Relaxed structures from a DFT study of B on Te's site in TeO2 (P41212)

They can include metastable forms and reference structures, such as a clean host or a free molecule. Learned potentials proposed many of the starting structures, and made any amorphous part.

A periodic cell (BO32Te15, charge -3), relaxed in r2SCAN:
48
Lattice="-9.6885 0 0 0 -9.6885 0 -4.8443 -4.8443 7.7035" pbc="T T T"
Te -9.517 -4.767 0.047
Te -4.774 -9.544 0.082
O -8.017 -6.143 0.532
O -3.109 -5.85 0.511
O -3.058 -0.919 0.625
B -9.375 -9.538 0.691
O -4.091 -3.397 1.313
O -4.317 -8.215 1.352
O -9.002 -8.648 1.533
O -8.982 -3.66 1.455
Te -2.518 -7.092 1.8
Te -7.382 -2.201 1.912
Te -2.422 -2.162 1.887
Te -7.276 -7.137 1.96
O -10.7 -5.622 2.301
O -6.089 -5.653 2.38
O -5.99 -10.304 2.451
O -10.977 -10.362 2.645
O -3.609 -11.484 3.328
O -3.439 -6.357 3.292
O -8.402 -6.7 3.421
O -8.504 -11.468 3.479
Te -9.706 -5.011 3.793
Te -4.9 -9.88 3.92
Te -4.888 -4.944 3.922
Te -9.727 -9.915 3.994
O -11.174 -3.558 4.095
O -11.456 -8.495 4.44
O -6.593 -8.727 4.466
O -6.563 -4.104 4.844
O -5.303 -6.478 4.964
O -5.392 -11.132 5.216
O -10.4 -6.042 5.207
O -10.318 -10.942 5.426
O -3.623 -4.351 5.499
Te -12.146 -12.531 5.583
Te -6.956 -7.37 5.738
Te -12.022 -7.356 5.778
Te -7.135 -12.327 5.892
O -8.521 -8.846 6.243
O -13.247 -8.995 6.347
O -8.625 -4.029 6.348
O -11.207 -13.199 7.102
O -6.053 -8.09 7.202
O -10.902 -7.822 7.235
O -6.21 -12.575 7.46
Te -9.556 -9.409 7.7
O -4.874 -5.619 7.667

A periodic cell (BO32Te15, charge -1), relaxed in r2SCAN:
48
Lattice="-9.6885 0 0 0 -9.6885 0 -4.8443 -4.8443 7.7035" pbc="T T T"
Te -4.735 -9.568 0.026
Te -9.565 -4.684 0.028
O -7.772 -1.328 0.367
O -3.033 -6.126 0.485
O -7.85 -5.912 0.453
O -3.194 -1.25 0.513
O -9.168 -8.14 1.06
O -4.139 -8.48 1.441
O -4.106 -3.722 1.425
O -9.027 -3.622 1.465
Te -7.521 -7.168 1.827
Te -7.365 -2.308 1.856
Te -2.572 -2.315 1.939
Te -2.539 -7.202 1.954
O -6.094 -10.353 2.43
O -11.087 -10.384 2.511
O -6.111 -5.63 2.455
O -11.047 -5.514 2.512
O -3.768 -11.549 3.321
O -8.525 -11.419 3.26
O -3.711 -6.685 3.33
O -8.62 -6.605 3.258
Te -9.816 -9.859 3.788
Te -4.982 -9.888 3.865
Te -4.99 -5.099 3.86
Te -9.864 -5.011 3.885
O -6.58 -8.611 4.396
O -6.626 -3.819 4.397
O -11.417 -8.578 4.451
O -11.517 -3.775 4.503
O -10.176 -10.997 5.236
O -5.518 -11.029 5.275
O -5.479 -6.242 5.266
O -10.289 -6.147 5.317
Te -7.124 -12.341 5.76
Te -11.964 -12.177 5.804
Te -7.089 -7.441 5.784
Te -11.957 -7.43 5.862
O -8.361 -9.062 6.295
O -13.316 -8.961 6.306
O -8.439 -4.164 6.332
O -13.507 -13.331 6.425
O -6.033 -12.966 7.212
O -10.877 -12.784 7.236
O -10.794 -8.077 7.201
O -6.025 -7.98 7.25
B -14.344 -13.107 7.466
Te -9.5 -9.634 7.68

A periodic cell (BO32Te15, charge +1), relaxed in r2SCAN:
48
Lattice="-9.6885 0 0 0 -9.6885 0 -4.8443 -4.8443 7.7035" pbc="T T T"
Te -4.675 -4.676 0.018
O -3.027 -6.011 0.437
O -7.982 -6.023 0.533
O -3.069 -1.138 0.482
O -8.324 -0.924 0.508
B -8.979 -9.39 0.565
O -4.151 -8.386 1.363
O -4.109 -3.568 1.427
O -9.01 -3.492 1.353
O -8.922 -8.54 1.607
Te -7.525 -2.13 1.834
Te -7.362 -7.108 1.934
Te -2.509 -7.143 1.852
Te -2.52 -2.25 1.905
O -6.108 -10.306 2.332
O -10.923 -10.34 2.433
O -10.866 -5.549 2.379
O -6.041 -5.47 2.377
O -3.65 -11.375 3.298
O -3.606 -6.576 3.266
O -8.503 -11.392 3.369
O -8.441 -6.552 3.383
Te -9.83 -9.761 3.823
Te -5.024 -9.794 3.794
Te -4.931 -5.081 3.837
Te -9.793 -5.019 3.829
O -6.695 -8.648 4.345
O -11.507 -3.729 4.334
O -11.457 -8.571 4.359
O -6.541 -3.778 4.38
O -5.464 -6.349 5.101
O -5.478 -11.002 5.172
O -10.344 -6.148 5.226
O -10.373 -10.984 5.258
Te -11.876 -12.151 5.663
Te -7.106 -7.421 5.73
Te -7.001 -12.308 5.755
Te -11.976 -7.43 5.764
O -13.254 -9.019 6.258
O -8.491 -8.978 6.254
O -8.359 -4.13 6.296
O -4.812 -13.958 7.056
O -11.017 -12.945 7.124
O -5.709 -12.796 7.24
O -6.03 -8.009 7.16
O -10.892 -7.92 7.224
Te -9.467 -14.429 7.695
Te -14.399 -9.519 7.678

A periodic cell (BO32Te15, charge -2, atomic moments summing to 0.7 μB), relaxed in r2SCAN:
48
Lattice="-9.6885 0 0 0 -9.6885 0 -4.8443 -4.8443 7.7035" pbc="T T T"
Te -4.765 -9.566 0.026
Te -9.531 -4.761 0.01
Te -4.758 -4.597 0.008
O -8.648 -1.082 0.116
O -7.999 -6.076 0.498
B -8.779 -9.658 0.65
O -3.182 -5.877 0.558
O -3.069 -1.011 0.569
O -4.306 -8.291 1.343
O -4.211 -3.409 1.344
O -8.872 -8.636 1.388
O -8.969 -3.66 1.435
Te -2.563 -7.112 1.852
Te -2.515 -2.219 1.906
Te -7.25 -7.016 1.971
Te -7.361 -2.397 2.015
O -10.823 -5.572 2.324
O -6.151 -5.493 2.433
O -10.963 -10.407 2.536
O -6.099 -10.402 2.487
O -3.667 -11.456 3.346
O -3.551 -6.521 3.348
O -8.524 -11.543 3.407
O -8.493 -6.651 3.35
Te -9.791 -5 3.797
Te -9.811 -9.89 3.937
Te -4.976 -9.845 3.893
Te -4.894 -4.876 4.038
O -11.327 -3.608 4.142
O -11.426 -8.569 4.413
O -6.615 -8.614 4.419
O -6.572 -3.859 4.641
O -5.408 -6.298 5.156
O -10.416 -6.081 5.202
O -10.338 -10.977 5.345
O -5.457 -10.998 5.28
Te -12.174 -12.453 5.637
Te -12.044 -7.383 5.73
O -3.774 -4.194 5.666
Te -7.058 -7.366 5.769
Te -7.163 -12.249 5.904
O -13.295 -8.998 6.288
O -8.517 -8.889 6.275
O -8.568 -4.091 6.304
O -11.166 -13.157 7.088
O -6.058 -8.012 7.212
O -10.95 -7.852 7.199
O -6.201 -12.613 7.413

A periodic cell (BO32Te15, atomic moments summing to 0.8 μB), relaxed in r2SCAN:
48
Lattice="-9.6885 0 0 0 -9.6885 0 -4.8443 -4.8443 7.7035" pbc="T T T"
Te -4.718 -9.552 0.023
Te -9.546 -4.659 0.02
O -7.854 -5.909 0.442
O -7.767 -1.272 0.371
O -3.042 -6.103 0.488
O -3.214 -1.25 0.513
O -9.161 -8.142 1.069
O -4.139 -8.474 1.448
O -4.134 -3.706 1.437
O -8.991 -3.589 1.456
Te -7.512 -7.158 1.827
Te -7.368 -2.267 1.869
Te -2.587 -2.315 1.941
Te -2.538 -7.176 1.953
O -6.087 -10.368 2.437
O -6.107 -5.619 2.438
O -11.085 -10.393 2.498
O -11.025 -5.508 2.492
O -3.758 -11.543 3.345
O -8.504 -11.385 3.267
O -3.694 -6.659 3.342
O -8.607 -6.605 3.267
Te -9.845 -9.853 3.795
Te -4.973 -9.876 3.877
Te -4.995 -5.092 3.856
Te -9.852 -5.009 3.878
O -6.589 -8.616 4.387
O -11.407 -8.543 4.422
O -6.619 -3.772 4.365
O -11.52 -3.785 4.478
O -10.224 -10.985 5.237
O -5.498 -11.011 5.299
O -10.282 -6.151 5.316
O -5.508 -6.225 5.259
Te -7.11 -12.324 5.763
Te -11.974 -12.215 5.799
Te -7.101 -7.448 5.78
Te -11.929 -7.417 5.85
O -8.383 -9.057 6.289
O -13.314 -8.927 6.293
O -8.435 -4.15 6.323
O -13.505 -13.372 6.431
O -6.027 -12.953 7.214
O -10.882 -12.807 7.232
O -10.8 -8.059 7.21
O -6.028 -7.987 7.246
B -14.338 -13.117 7.473
Te -9.51 -9.629 7.687

A periodic cell (BO32Te15, charge -3), relaxed in r2SCAN:
48
Lattice="-9.6885 0 0 0 -9.6885 0 -4.8443 -4.8443 7.7035" pbc="T T T"
Te -4.668 -9.598 0.005
O -7.867 -5.922 0.449
O -3.212 -5.96 0.546
O -3.092 -1.189 0.504
O -8.456 -8.602 0.928
O -4.101 -8.467 1.393
O -9.146 -3.527 1.405
O -4.265 -3.523 1.389
Te -7.372 -7.168 1.794
Te -2.556 -7.12 1.871
Te -2.606 -2.345 1.934
Te -7.771 -1.852 1.955
O -6.105 -10.185 2.441
O -11.034 -5.405 2.433
O -11.013 -10.578 2.575
O -6.234 -5.425 2.601
O -8.732 -6.767 3.038
O -3.782 -11.46 3.296
O -3.742 -6.613 3.261
Te -9.664 -10.126 3.821
Te -9.773 -4.969 3.752
O -8.645 -11.828 3.915
Te -4.958 -9.776 3.864
Te -5.028 -4.975 3.945
O -11.333 -8.486 4.304
O -11.278 -3.567 4.313
O -6.629 -8.545 4.386
O -6.484 -3.755 4.632
O -10.304 -6.038 5.206
O -5.484 -10.892 5.273
O -5.455 -6.238 5.286
O -10.437 -10.795 5.459
Te -11.944 -7.361 5.65
Te -11.937 -12.212 5.758
Te -7.111 -7.372 5.77
Te -7.105 -12.241 5.965
O -13.135 -4.103 6.25
O -8.44 -8.966 6.307
O -13.3 -8.908 6.283
O -8.435 -4.178 6.297
O -10.821 -7.889 7.086
O -10.839 -12.794 7.202
O -6.078 -7.974 7.212
O -6.115 -12.66 7.449
B -13.035 -14.249 7.537
Te -14.394 -9.514 7.687
Te -9.655 -9.466 7.664
O -12.593 -5.856 7.67

A periodic cell (BO32Te15, charge -2, atomic moments summing to 0.7 μB), relaxed in r2SCAN:
48
Lattice="-9.6885 0 0 0 -9.6885 0 -4.8443 -4.8443 7.7035" pbc="T T T"
Te -9.56 -4.714 0.006
Te -4.777 -4.608 0.003
O -7.925 -6.017 0.44
O -3.196 -5.921 0.508
O -3.081 -1.129 0.498
O -8.447 -8.731 1.027
O -4.125 -8.42 1.379
O -9.057 -3.597 1.427
O -4.21 -3.484 1.403
Te -7.387 -7.211 1.816
Te -2.567 -7.107 1.83
Te -2.555 -2.26 1.925
Te -7.561 -2.121 1.968
O -11.013 -5.407 2.403
O -10.943 -10.443 2.506
O -6.11 -10.278 2.463
O -6.205 -5.438 2.556
O -8.727 -6.792 3.078
O -3.721 -6.587 3.241
O -3.702 -11.406 3.317
O -8.553 -11.557 3.601
Te -9.806 -5.002 3.779
Te -9.828 -9.845 3.902
Te -4.977 -9.793 3.885
Te -5.009 -4.993 3.916
O -11.298 -3.608 4.34
O -11.391 -8.57 4.394
O -6.635 -8.584 4.419
O -6.513 -3.773 4.595
O -10.352 -6.102 5.205
O -5.456 -10.942 5.286
O -5.426 -6.258 5.26
O -10.307 -10.857 5.409
Te -12.016 -7.349 5.738
Te -11.953 -12.229 5.77
Te -7.08 -7.363 5.78
Te -7.117 -12.235 5.909
O -13.307 -8.939 6.31
O -8.5 -8.894 6.298
O -8.473 -4.159 6.261
O -13.179 -4.025 6.312
O -10.847 -12.775 7.214
O -6.072 -7.979 7.237
O -10.901 -7.869 7.167
O -6.18 -12.626 7.436
B -13.075 -14.282 7.563
O -12.681 -5.905 7.583
Te -9.519 -14.412 7.698

A periodic cell (BO64Te31, charge -3), relaxed in r2SCAN:
96
Lattice="0 9.6885 -7.7035 9.6885 0 -7.7035 -9.6885 0 -7.7035" pbc="T T T"
O -1.304 8.74 -20.492
Te 4.687 9.586 -19.253
Te 0.028 9.202 -19.24
O 1.14 7.536 -19.034
O -1.702 6.05 -18.715
O 4.135 8.422 -17.889
O -0.852 8.51 -17.649
Te -2.296 7.128 -17.279
Te 2.528 7.077 -17.298
O -3.612 5.443 -16.818
O 1.188 5.505 -16.836
O -1.22 6.515 -15.854
O -1.321 1.863 -15.768
O 3.688 6.47 -15.839
Te 0.128 4.915 -15.396
Te -4.769 5.035 -15.401
O -7.808 8.658 -15.363
O 1.787 3.67 -14.979
O -3.235 3.679 -14.851
O -3.014 8.548 -14.914
O 1.725 8.518 -14.836
O 6.518 8.477 -14.827
O 1.161 1.054 -14.404
O 0.688 6.042 -13.991
O -4.149 6.168 -14.029
O 5.464 6.019 -13.946
Te 2.306 2.492 -13.585
Te -2.567 2.516 -13.534
Te -2.558 7.412 -13.476
Te 7.076 7.314 -13.436
Te 2.267 7.39 -13.445
Te -7.777 7.807 -13.433
O -1.331 4.211 -13.007
O 3.579 9.009 -12.959
O -6.133 9.179 -12.981
O -6.11 4.135 -12.895
O 3.45 4.244 -12.909
O -1.295 9.048 -12.905
O 0.987 2.935 -12.304
O -3.67 3.062 -12.081
O 5.908 3.077 -12.138
O 1.126 7.921 -12.063
O -3.716 7.962 -12.101
O 5.913 7.848 -12.036
Te -0.124 4.638 -11.635
Te 4.732 9.546 -11.567
Te -4.941 4.674 -11.518
Te 4.63 4.727 -11.546
Te 9.552 4.706 -11.514
Te -0.198 9.567 -11.461
O -6.53 1.214 -11.113
O -1.674 1.188 -11.118
O 3.077 1.166 -11.013
O -1.717 5.976 -11.043
O 3.11 6.031 -11.018
O -6.529 5.891 -10.895
O -0.617 3.57 -10.176
O -5.387 3.531 -10.102
O 4.084 3.583 -10.129
O 8.99 3.6 -10.093
O -0.683 8.359 -10.116
O 4.139 8.51 -10.117
Te -2.226 2.246 -9.715
Te -7.103 2.275 -9.655
Te -2.279 7.12 -9.652
Te 2.534 2.271 -9.596
Te 2.533 7.192 -9.614
Te 7.372 2.296 -9.518
O -3.539 0.637 -9.167
O 1.294 0.607 -9.095
O 6.053 0.632 -9.098
O -8.303 0.739 -9.109
O -3.606 5.528 -9.112
O 1.261 5.599 -9.036
O -1.112 1.722 -8.26
O 3.732 6.662 -8.274
O -5.966 1.712 -8.237
O 3.656 1.758 -8.184
O -1.223 6.574 -8.204
B -8.244 0.276 -7.802
Te -4.644 0.119 -7.738
Te 4.966 0.078 -7.681
Te 0.116 0.151 -7.694
Te -4.744 4.955 -7.713
Te 0.099 5.055 -7.659
O -3.012 3.697 -7.197
O 1.728 3.768 -7.105
O -4.108 1.263 -6.353
O 5.501 1.218 -6.276
O 0.667 1.298 -6.303
O 0.479 6.227 -6.253
Te -2.561 2.58 -5.769
Te 2.275 2.578 -5.753
O -1.295 4.176 -5.197
O 1.134 3.056 -4.328
O -1.728 1.134 -3.233

A periodic cell (BO64Te31, charge -1), relaxed in r2SCAN:
96
Lattice="0 9.6885 -7.7035 9.6885 0 -7.7035 -9.6885 0 -7.7035" pbc="T T T"
O -1.357 9.012 -20.694
O 1.111 7.945 -19.85
Te -0.141 9.483 -19.353
O -1.735 6.008 -18.761
O -0.666 8.418 -17.888
O 4.198 8.407 -17.859
Te -2.283 7.129 -17.354
Te 2.592 7.135 -17.353
O 1.21 5.594 -16.851
O -3.519 5.492 -16.841
O -1.167 6.637 -15.914
O 3.657 6.612 -15.889
B 0.185 1.428 -15.695
Te -4.655 4.951 -15.438
Te 0.137 5.049 -15.416
Te 4.973 4.999 -15.408
O -3.023 3.627 -14.952
O 1.823 3.839 -14.951
O -7.862 8.361 -15.031
O -3.123 8.546 -14.9
O 1.761 8.545 -14.903
O 6.545 8.494 -14.931
O 0.528 1.585 -14.382
O -4.111 6.068 -14.023
O 5.483 6.1 -13.974
O 0.647 6.166 -13.994
Te 2.159 2.548 -13.606
Te -7.411 7.373 -13.572
Te -2.508 2.542 -13.498
Te -2.554 7.426 -13.499
Te 2.285 7.427 -13.482
Te 7.115 7.428 -13.487
O -6.098 4.139 -12.953
O 3.539 4.125 -12.95
O -1.293 4.208 -12.989
O -6.119 9.014 -12.985
O -1.254 9.027 -12.98
O 3.55 9.034 -12.949
O 1.067 3.063 -12.157
O -3.655 3.094 -12.117
O -3.685 7.938 -12.087
O 1.15 7.953 -12.076
O 5.964 7.957 -12.08
O 6.007 3.096 -12.042
Te -4.931 4.686 -11.569
Te -0.148 4.695 -11.571
Te 4.632 4.718 -11.559
Te -4.994 9.544 -11.582
Te -0.135 9.524 -11.54
Te 4.673 9.548 -11.522
O -6.68 1.102 -10.963
O -1.762 1.146 -11.047
O 3.106 1.143 -11.039
O -6.554 5.931 -10.978
O -1.746 5.975 -11.027
O 3.066 6.004 -11.013
O -5.353 3.518 -10.168
O -0.663 3.564 -10.158
O -0.657 8.372 -10.164
O 4.162 3.583 -10.118
O 9.006 3.557 -10.14
O 4.18 8.412 -10.114
Te 7.393 2.254 -9.667
Te -2.282 2.271 -9.646
Te 2.568 2.276 -9.636
Te -7.129 2.372 -9.644
Te -2.24 7.139 -9.622
Te 2.532 7.118 -9.547
O -3.623 0.708 -9.114
O 1.266 0.673 -9.134
O 6.111 0.685 -9.126
O 1.27 5.516 -9.084
O -3.598 5.563 -9.107
O -8.68 1.186 -9.049
O 8.488 1.598 -8.232
O -1.164 1.732 -8.222
O 3.683 1.75 -8.212
O -6.07 1.751 -8.2
O -1.157 6.548 -8.199
O 3.747 6.508 -8.243
Te 0.143 0.147 -7.719
Te 4.998 0.138 -7.703
Te -4.754 0.168 -7.705
Te 0.116 4.963 -7.695
O -3.114 3.697 -7.187
O 1.766 3.664 -7.211
O -4.212 1.287 -6.288
O 0.678 1.264 -6.301
O 5.557 1.251 -6.297
O 0.655 6.017 -6.242
Te -2.594 2.56 -5.777
Te 2.292 2.558 -5.786
O -1.277 4.149 -5.258
O 1.147 3.09 -4.384
Te -0.139 4.686 -3.86
O -1.768 1.132 -3.366

A periodic cell (BO64Te31, charge +1), relaxed in r2SCAN:
96
Lattice="0 9.6885 -7.7035 9.6885 0 -7.7035 -9.6885 0 -7.7035" pbc="T T T"
O -1.33 9.04 -20.648
O 1.091 7.969 -19.777
Te 4.628 9.564 -19.283
Te -0.224 9.593 -19.234
O -1.739 5.978 -18.738
O 4.113 8.404 -17.895
O -0.723 8.438 -17.825
Te 2.534 7.102 -17.354
Te -2.279 7.113 -17.331
O -3.59 5.497 -16.808
O 1.271 5.459 -16.825
O -1.156 6.586 -15.917
O 3.656 6.593 -15.932
O -0.918 1.739 -15.848
Te -4.713 4.953 -15.408
Te 0.129 4.958 -15.406
Te 4.965 4.994 -15.375
O -3.1 3.623 -14.901
O 1.683 3.637 -14.869
O -3.111 8.528 -14.918
O 1.737 8.511 -14.924
O 6.569 8.539 -14.895
O -8.346 8.752 -14.904
B 0.668 0.284 -14.841
O -4.178 6.074 -13.983
O 0.667 6.089 -14.002
O 5.51 6.134 -13.994
O 0.727 1.154 -13.82
Te -7.575 7.546 -13.564
Te -2.588 7.396 -13.493
Te 2.292 7.362 -13.538
Te 7.148 7.444 -13.488
Te -2.598 2.531 -13.445
Te 2.269 2.558 -13.436
O -1.269 4.108 -12.981
O 3.621 4.149 -12.977
O -6.114 4.189 -13.013
O -1.25 8.994 -13.002
O 3.578 8.962 -12.996
O -6.186 9.081 -13.02
O -3.725 3.119 -12.053
O 1.181 7.897 -12.108
O 5.997 7.936 -12.063
O -3.729 7.964 -12.115
O 1.173 3.141 -12.021
O 6.044 3.074 -12.017
Te -5.019 4.733 -11.609
Te -0.193 4.695 -11.55
Te 4.7 9.475 -11.575
Te 4.717 4.683 -11.544
Te -0.13 9.4 -11.548
O -1.891 5.888 -11.076
O 3.072 5.941 -11.063
O -6.629 5.971 -11.077
O -1.818 1.17 -11.033
O 3.056 1.16 -11.045
O -0.679 8.171 -10.263
O -5.599 3.529 -10.18
O 9.023 3.527 -10.176
O 4.17 8.343 -10.167
O 4.184 3.549 -10.136
O -0.695 3.553 -10.129
Te -7.082 2.355 -9.722
Te -2.325 7.078 -9.668
Te 2.548 7.075 -9.667
Te 7.471 2.197 -9.619
Te -2.308 2.306 -9.603
Te 2.556 2.292 -9.616
O -3.643 0.704 -9.127
O 1.248 0.695 -9.103
O 6.16 0.68 -9.064
O -3.654 5.477 -9.14
O 1.222 5.508 -9.149
O -6.207 1.615 -8.244
O -1.198 1.732 -8.195
O 3.687 1.739 -8.215
O -1.244 6.505 -8.236
O 3.634 6.566 -8.212
Te -4.696 0.108 -7.694
Te 0.138 0.135 -7.697
Te 4.988 0.132 -7.685
Te 0.093 4.993 -7.734
O -3.114 3.696 -7.169
O 1.719 3.684 -7.195
O 0.628 6.178 -6.352
O -4.195 1.283 -6.312
O 0.675 1.252 -6.264
O 5.473 1.242 -6.245
Te 2.256 2.542 -5.81
Te -2.563 2.559 -5.776
O -1.243 4.15 -5.288
O 1.204 3.104 -4.345
Te -0.146 4.692 -3.857
O 2.981 1.045 -3.295
O -1.723 1.051 -3.284
O -0.051 0.554 -0.635

A periodic cell (BO64Te31, charge -2, atomic moments summing to 0.7 μB), relaxed in r2SCAN:
96
Lattice="0 9.6885 -7.7035 9.6885 0 -7.7035 -9.6885 0 -7.7035" pbc="T T T"
O -1.219 8.864 -20.574
O 1.185 7.785 -19.408
Te -0.117 9.448 -19.18
Te 4.711 9.556 -19.225
O -1.734 6.022 -18.706
O 4.185 8.4 -17.836
O -0.716 8.446 -17.695
Te -2.307 7.107 -17.278
Te 2.582 7.074 -17.329
O -3.636 5.528 -16.811
O 1.231 5.5 -16.834
O -1.211 6.525 -15.862
O 3.687 6.537 -15.868
O -6.022 6.677 -15.92
O -1.372 1.882 -15.738
O -7.841 8.623 -15.453
Te 0.154 4.918 -15.409
Te -4.78 5.064 -15.383
O 1.758 3.608 -14.982
O -3.219 3.737 -14.864
O 1.75 8.511 -14.894
O 6.559 8.525 -14.856
O -3.026 8.552 -14.892
O 1.195 0.944 -14.316
O 0.727 6.041 -14.006
O 5.522 6.069 -13.973
O -4.175 6.195 -14.008
Te -2.55 2.529 -13.592
Te 2.309 2.452 -13.581
Te -2.543 7.422 -13.459
Te 2.28 7.396 -13.47
Te 7.121 7.389 -13.452
Te -7.584 7.569 -13.425
O -1.299 4.218 -13.024
O 3.588 9.023 -12.968
O -6.068 4.119 -12.932
O 3.464 4.254 -12.931
O -1.289 9.047 -12.894
O -6.116 9.058 -12.934
O 1.003 2.897 -12.288
O -3.629 3.059 -12.093
O 5.918 3.076 -12.128
O -3.677 7.948 -12.055
O 1.13 7.934 -12.104
O 5.973 7.924 -12.051
Te -0.117 4.612 -11.625
Te 4.618 4.742 -11.551
Te 4.703 9.569 -11.551
Te -4.893 4.636 -11.543
Te 9.541 4.691 -11.523
Te -0.18 9.568 -11.452
O -6.574 1.185 -11.082
O -1.72 1.093 -11.039
O 3.102 1.137 -11.006
O -6.522 5.906 -10.953
O -1.669 5.944 -11.004
O 3.125 6.019 -10.993
O -0.628 3.49 -10.204
O -5.365 3.515 -10.121
O 4.114 3.576 -10.13
O 9.01 3.575 -10.103
O -0.635 8.342 -10.111
O 4.154 8.487 -10.114
Te -2.251 2.245 -9.656
Te -7.12 2.279 -9.631
Te 2.562 2.28 -9.615
Te -2.222 7.119 -9.631
Te 2.509 7.206 -9.605
Te 7.364 2.305 -9.534
O -3.555 0.648 -9.138
O 1.252 0.641 -9.117
O 6.036 0.658 -9.128
O -3.582 5.527 -9.115
O 1.25 5.579 -9.057
O -8.361 0.821 -9.048
O -5.973 1.717 -8.221
O -1.145 1.72 -8.221
O 3.646 1.749 -8.18
O -1.191 6.563 -8.162
B -8.257 0.24 -7.788
Te -4.664 0.116 -7.715
Te 0.146 0.125 -7.682
Te 4.975 0.098 -7.689
Te -4.697 4.97 -7.706
Te 0.121 5.008 -7.667
O -3.053 3.671 -7.216
O 1.759 3.729 -7.152
O -4.136 1.247 -6.317
O 0.686 1.274 -6.293
O 5.519 1.262 -6.306
O 0.577 6.126 -6.229
Te -2.577 2.569 -5.765
Te 2.293 2.57 -5.764
O -1.302 4.175 -5.215
O 1.142 3.091 -4.362
O -1.723 1.117 -3.219

A periodic cell (BO64Te31, atomic moments summing to 0.8 μB), relaxed in r2SCAN:
96
Lattice="0 9.6885 -7.7035 9.6885 0 -7.7035 -9.6885 0 -7.7035" pbc="T T T"
O -1.383 9.023 -20.68
O 1.109 7.992 -19.833
Te -0.207 9.53 -19.322
O -1.753 5.999 -18.749
O -0.693 8.432 -17.878
O 4.195 8.415 -17.844
Te 2.577 7.141 -17.354
Te -2.308 7.123 -17.347
O 1.202 5.601 -16.858
O -3.546 5.499 -16.834
O -1.181 6.636 -15.914
O 3.653 6.597 -15.909
B 0.168 1.424 -15.675
Te -4.677 4.958 -15.426
Te 4.964 4.993 -15.414
Te 0.125 5.056 -15.418
O 1.806 3.832 -14.959
O -7.867 8.448 -15.015
O -3.052 3.644 -14.942
O -3.131 8.543 -14.9
O 1.746 8.549 -14.909
O 6.527 8.495 -14.928
O 0.504 1.583 -14.364
O -4.156 6.085 -14.01
O 5.471 6.101 -13.979
O 0.641 6.163 -13.991
Te 2.142 2.549 -13.604
Te -2.536 2.552 -13.495
Te -7.445 7.449 -13.549
Te -2.571 7.425 -13.493
Te 2.272 7.428 -13.487
Te 7.084 7.427 -13.482
O 3.539 4.11 -12.965
O -6.114 4.156 -12.968
O -1.314 4.209 -12.978
O -6.113 8.994 -12.977
O -1.262 9.013 -12.979
O 3.532 9.038 -12.957
O 1.058 3.072 -12.151
O -3.684 3.101 -12.108
O -3.692 7.945 -12.073
O 1.146 7.948 -12.072
O 5.934 7.952 -12.074
O 6.008 3.094 -12.045
Te -4.951 4.699 -11.582
Te -0.169 4.701 -11.567
Te 4.642 4.69 -11.577
Te -4.99 9.546 -11.563
Te -0.149 9.518 -11.537
Te 4.659 9.549 -11.535
O 3.091 1.129 -11.05
O -1.779 1.166 -11.044
O -6.577 5.981 -11.029
O -1.761 5.981 -11.026
O 3.073 6.004 -11.043
O -5.411 3.561 -10.166
O -0.666 8.366 -10.157
O -0.677 3.57 -10.143
O 4.155 3.572 -10.133
O 9.006 3.556 -10.134
O 4.165 8.411 -10.118
Te 7.389 2.248 -9.665
Te -2.296 2.293 -9.628
Te 2.56 2.268 -9.648
Te -7.147 2.351 -9.637
Te -2.251 7.135 -9.613
Te 2.551 7.115 -9.594
O -3.619 0.709 -9.119
O 1.25 0.675 -9.138
O 6.099 0.69 -9.13
O 1.26 5.52 -9.117
O -3.594 5.551 -9.103
O -8.689 1.167 -9.023
O 8.475 1.604 -8.222
O -6.065 1.747 -8.205
O -1.176 1.747 -8.216
O 3.667 1.746 -8.217
O -1.157 6.547 -8.19
O 3.719 6.522 -8.242
Te 0.138 0.149 -7.714
Te 4.983 0.142 -7.707
Te -4.745 0.167 -7.709
Te 0.14 4.982 -7.705
O -3.112 3.689 -7.194
O 1.75 3.665 -7.221
O -4.204 1.278 -6.285
O 0.669 1.272 -6.3
O 5.534 1.257 -6.297
O 0.707 6.046 -6.255
Te -2.586 2.565 -5.779
Te 2.275 2.561 -5.787
O -1.28 4.162 -5.267
O 1.136 3.095 -4.383
Te -0.154 4.689 -3.852
O -1.777 1.126 -3.366
O 2.991 1.091 -3.258

A periodic cell (BO32Te15, charge +1), relaxed in HSE06:
48
Lattice="-9.6885 0 0 0 -9.6885 0 -4.8443 -4.8443 7.7035" pbc="T T T"
Te -4.661 -4.661 0.019
O -3.043 -6.009 0.446
O -7.991 -6.02 0.532
O -3.084 -1.138 0.487
O -8.332 -0.925 0.515
B -8.973 -9.381 0.567
O -4.139 -8.385 1.362
O -4.094 -3.563 1.417
O -9.005 -3.493 1.351
O -8.909 -8.537 1.598
Te -7.538 -2.118 1.831
Te -7.376 -7.091 1.923
Te -2.526 -7.126 1.855
Te -2.537 -2.235 1.909
O -6.108 -10.318 2.342
O -10.926 -10.349 2.445
O -10.866 -5.565 2.382
O -6.034 -5.491 2.383
O -3.648 -11.362 3.299
O -3.608 -6.57 3.267
O -8.505 -11.383 3.362
O -8.442 -6.544 3.368
Te -9.843 -9.775 3.825
Te -5.035 -9.81 3.798
Te -4.937 -5.083 3.836
Te -9.81 -5.042 3.826
O -6.681 -8.651 4.348
O -11.49 -3.731 4.34
O -11.442 -8.57 4.37
O -6.534 -3.779 4.382
O -5.476 -6.343 5.091
O -5.489 -11.006 5.17
O -10.354 -6.148 5.222
O -10.386 -10.979 5.255
Te -11.856 -12.167 5.661
Te -7.09 -7.434 5.724
Te -6.981 -12.331 5.754
Te -11.967 -7.437 5.766
O -13.253 -9.005 6.263
O -8.486 -8.968 6.263
O -8.359 -4.12 6.303
O -4.824 -13.944 7.066
O -11.013 -12.95 7.113
O -5.713 -12.805 7.233
O -6.03 -8.021 7.153
O -10.89 -7.932 7.214
Te -9.455 -14.414 7.697
Te -14.385 -9.504 7.678
